Computed properties of RbNa2VO4 (I-42m)

This crystal was built from KNa2VO4 (I-42m) by replacing K by Rb.

We optimised the atoms and lattice with plane-wave HSE06 in VASP, keeping the symmetry. We then ran RPA@r2SCAN (VASP) and local-orbital LDA+U (SIESTA; U = 3.5 eV on V 3d) on the result. For comparison we relaxed it with r2SCAN (VASP).

Computing times, on virtual CPUs of a shared Intel Xeon server
Method | k-points | One run
HSE06 (VASP) | 3×3×3 | not given
r2SCAN (VASP) | 6×6×6 | not given
LDA+U (SIESTA) | 6×6×6 | 1.7 min on 4 CPUs
SCAN (GPAW) | 6×6×6 | not given
SCAN+rVV10 (VASP) | 6×6×6 | not given
DD-r2SCANH (VASP) | 3×3×3 | not given
RPA@r2SCAN (VASP) | n/a | not given
HSE06+BSE (VASP) | 6×6×6 | not given
One run is the wall time to compute the 8-atom cell from scratch, at fixed geometry with those k-points, plus any analysis of its bands, orbitals and charges, which differs between methods. One run of DD-r2SCANH (VASP) leaves out the run for its permittivity. Semilocal runs correct the energies, forces and stresses of HSE06 (VASP) for a coarse k-mesh, and a single run's time leaves them out. The time of a method with +BSE in its name includes its semilocal bands and screening, but not the run whose gap it borrows. The RPA's time for a cell covers about twenty starts of its program, on the primitive cell and several k-meshes, which count as one run.

The RPA's numerical error is about 5 meV per atom in a crystal with a clear gap and 15 in one without, or at times three times that, so it doesn't resolve smaller differences. The HSE06 k-mesh is coarse, which can put its gap about 0.05 eV off.

Band gap (eV): HSE06 gives 5.56, r2SCAN gives 4.22, LDA+U gives 4.10
Formation energy (eV/atom): HSE06 gives −2.246, r2SCAN gives −2.386, RPA@r2SCAN gives −2.299
Volume per atom (Å³): HSE06 gives 15.96, r2SCAN gives 15.63
Harmonic-mean electron mass (m_e): HSE06 gives 1.961, r2SCAN gives 2.327

In HSE06 the gap is nearly direct. The hybrid DD-r2SCANH in the program VASP disagrees on the band gap, giving 7.62 eV. Excitons were added by the Bethe-Salpeter equation (HSE06+BSE, in VASP), on PBEsol bands moved rigidly to the gap of HSE06. In tests, such excitons' binding energies lay up to 35% above those of published calculations. The ions are held still. In a polar crystal their screening weakens the real binding, at times severalfold if it is well under 1 eV. The equation's k-mesh and limited bands can put its refractive index 5% off, or 10% near the absorption edge. HSE06's gap is often 1 to 3 eV too narrow in a wide-gap crystal, and about 1 eV in a thin film, which puts the excitons too low by as much, and an index up to 15% too high. In HSE06+BSE, the lowest direct exciton's binding energy is 2.74 eV, the lowest bright exciton's energy is 3.23 eV and the mean refractive index at 589 nm is 1.75. The binding energy counts from the smallest direct gap, and that exciton is dark or weak.

At 0 K, the machine-learned potential PET-MAD-S 1.6 finds no imaginary vibration in a supercell of 64 atoms.

The crystal is tetragonal (I-42m). Its primitive cell in fractional coordinates:
a, b, c = 5.589, 5.589, 5.589 Å; α, β, γ = 117.52°, 117.52°, 94.35°
O 0.5411 0.5411 0.3412
O 0.4589 0.8001 0
O 0.1999 0.1999 0.6588
O 0.8001 0.4589 0
Na 0.75 0.25 0.5
Na 0.25 0.75 0.5
Rb 0 0 0
V 0.5 0.5 0

Rb has 8 O at 2.87 to 3.14 Å; Na has 4 O at 2.34 Å; V has 4 O at 1.71 Å.